Relaxed structures: In3As2Sb

The As and Sb atoms of In3As2Sb were arranged in different patterns on the sites that they share. All patterns used one cell of 12 atoms with 6 of these sites, and the atoms and the lattice relaxed.

In3As2Sb (Cm), Cm order with 44% unlike pairs, relaxed in r2SCAN (VASP):
{"group": "Cm", "cell": {"a": 22.98, "b": 4.434, "c": 7.671, "beta": 109.38}, "sites": [["As", "2a", 0.0018, 0.5, 0.5078], ["As", "2a", 0.1659, 0.5, 0.999], ["As", "2a", 0.1668, 0, 0.4998], ["As", "2a", 0.3315, 0.5, 0.4947], ["In", "2a", 0.1264, 0.5, 0.6265], ["In", "2a", 0.1299, 0, 0.1297], ["In", "2a", 0.2869, 0.5, 0.1302], ["In", "2a", 0.2903, 0, 0.612], ["In", "2a", 0.4553, 0.5, 0.6082], ["In", "2a", 0.4614, 0, 0.1449], ["Sb", "2a", 0.0011, 0, 0.9973], ["Sb", "2a", 0.3326, 0, 0]]}

In3As2Sb (Cm), Cm order with 50% unlike pairs, relaxed in r2SCAN (VASP):
{"group": "Cm", "cell": {"a": 22.976, "b": 4.433, "c": 7.668, "beta": 109.44}, "sites": [["As", "2a", 0.1636, 0.5, 0.0014], ["As", "2a", 0.3337, 0.5, 0.4966], ["As", "2a", 0.4982, 0.5, 0.9919], ["As", "2a", 0.4993, 0, 0.5037], ["In", "2a", 0.1201, 0, 0.1069], ["In", "2a", 0.1218, 0.5, 0.6368], ["In", "2a", 0.2864, 0.5, 0.1307], ["In", "2a", 0.2947, 0, 0.616], ["In", "2a", 0.4567, 0.5, 0.6189], ["In", "2a", 0.4646, 0, 0.1336], ["Sb", "2a", 0.1649, 0, 0.495], ["Sb", "2a", 0.3344, 0, 0.0031]]}

In3As2Sb (Cm), relaxed in r2SCAN (VASP):
{"group": "Cm", "cell": {"a": 7.654, "b": 4.439, "c": 10.851, "beta": 90.15}, "sites": [["As", "2a", 0.1669, 0.5, 0.3373], ["As", "2a", 0.3335, 0, 0.6578], ["In", "2a", 0.0004, 0, 0.2607], ["In", "2a", 0.167, 0.5, 0.5818], ["In", "2a", 0.334, 0, 0.9011], ["Sb", "2a", 0.0002, 0, 0.9996]]}
